Rb4AlGa3Si2Ge2 (Imm2)

Rb4AlGa3Si2Ge2 was derived from Rb2Ga2SiGe (P-6m2) by replacing 25% of the Ga by Al in an ordered pattern.

How was it computed?
r2SCAN: meta-GGA DFT (our DFT code), gave the structure
PBEsol: plane-wave DFT (our DFT code), relaxed for itself
PET-MAD-S 1.6: machine-learned potential, relaxed for itself

Computing times, on virtual CPUs of a shared AMD EPYC server
Method | k-points | One run
r2SCAN (our DFT code) | 6×6×6 | 3.3 min on 1 CPU
PBEsol (our DFT code) | 6×6×6 | 2 min on 1 CPU
SCAN (GPAW) | 6×6×6 | not given
HSE06 (our DFT code) | 4×4×4 | 1.7 min on 4 CPUs
G0W0@r2SCAN (VASP) | 2×2×2 | not given
evGW@r2SCAN (VASP) | 2×2×2 | not given
PET-MAD-S 1.6 | n/a | under 1 s on 1 CPU
One run is the wall time to compute the 12-atom cell from scratch, at fixed geometry with those k-points, plus any analysis of its bands, orbitals and charges, which differs between methods. Semilocal runs correct the energies, forces and stresses of HSE06 (our DFT code) for a coarse k-mesh, and a single run's time leaves them out.

Where are the atoms?
Orthorhombic, Imm2 (No. 44), with a = 4.230 Å, b = 23.152 Å, c = 7.320 Å
Si 2b (1/2, 0, 0.169), 2a (0, 0, 0.664)
Al 2b (0, 1/2, 0.333)
Ga 2a (0, 0, 0.333), 4d (0, 0.2498, 0.667)
Ge 4d (0, 0.2503, 0.333)
Rb 4d (0, 0.1255, 0.002), 4d (0, 0.3751, 0.998)

What does the calculation predict?
Property | r2SCAN | PBEsol | PET-MAD-S 1.6
Band gap (eV) | 0.30 | 0.08 | n/a
Formation energy (eV/atom) | −0.192 | −0.112 | −0.184
Volume per atom (Å³) | 29.87 | 29.25 | 29.67
Bulk modulus (GPa) | n/a | 31 | 33
Harmonic-mean hole mass (m_e) | 0.08 | n/a | n/a
Shear modulus (GPa) | n/a | 23 | 24

In r2SCAN the gap is nearly direct in this ordered cell; the valence edge is mainly Ge p and Ga p. evGW@r2SCAN tends to overestimate gaps. The self-consistent evGW@r2SCAN in the program VASP gives a band gap of 0.24 eV. The hybrid HSE06 in our DFT code disagrees on the band gap, giving 0.54 eV.

What is known of its stability?
At 0 K, r2SCAN finds no imaginary vibration at the zone centre. Its r2SCAN energy of mixing from Rb2Ga2SiGe and Rb2Al2SiGe in the P-6m2 structure is +3 meV/atom.